Crystal record: Sc2Ru2AsP (P-6)

This crystal was modelled from Hf2Ru2AsP (P-6; itself made from HfRuAs by substitution) by replacing Hf by Sc.

LDA: plane-wave DFT (Quantum ESPRESSO), gave the structure
MACE-MPA-0: machine-learned potential, relaxed for itself
r2SCAN+rVV10: meta-GGA DFT (VASP), at the LDA geometry

Computing times, on virtual CPUs of a shared server
Method | k-points | One run
LDA (Quantum ESPRESSO) | 5×5×4 | 3.2 min on 8 CPUs
r2SCAN+rVV10 (VASP) | 5×5×4 | not given
MACE-MPA-0 | n/a | under 1 s on 1 CPU
One run is the wall time to compute the 18-atom cell from scratch, at fixed geometry with those k-points, plus any analysis of its bands, orbitals and charges, which differs between methods.

A machine-learned potential finds that this structure, once disturbed, distorts and gains at least 9 meV per atom. The density of states is a broadened average over interpolated bands, and can be 20% or more from the value at the Fermi level itself. The formation energy's elemental references include orthorhombic P.

The crystal is hexagonal (P-6). Its primitive cell in extended XYZ format, in Å:
18
Lattice="-3.2405 -5.6127 0 6.481 0 0 0 0 7.3757" pbc="T T T"
P 0 -3.742 0
P 3.241 -1.871 0
P 3.241 -1.871 3.688
As 0 0 1.842
As 0 -3.742 3.688
As 0 0 5.534
Ru 2.424 -4.205 0
Ru -0.811 -1.411 0
Ru -1.613 -5.61 0
Ru 2.482 -4.193 3.688
Ru 5.631 -1.367 3.688
Ru 1.609 -0.053 3.688
Sc 1.374 -2.335 1.825
Sc 4.575 -3.255 1.825
Sc 3.772 -0.023 1.825
Sc 1.374 -2.335 5.551
Sc 4.575 -3.255 5.551
Sc 3.772 -0.023 5.551

Property | LDA | MACE-MPA-0 | r2SCAN+rVV10
Formation energy (eV/atom) | −1.120 | −1.034 | n/a
Volume per atom (Å³) | 14.91 | 15.82 | n/a
Density of states within 0.4 eV of E_F (states/eV per atom) | 0.39 | n/a | 0.35

It has no band gap in LDA, and the states at the Fermi level are mainly Ru d and Sc d.

At 0 K, MACE-MPA-0 finds it unstable, with imaginary vibration at the zone centre (down to 52i cm⁻¹).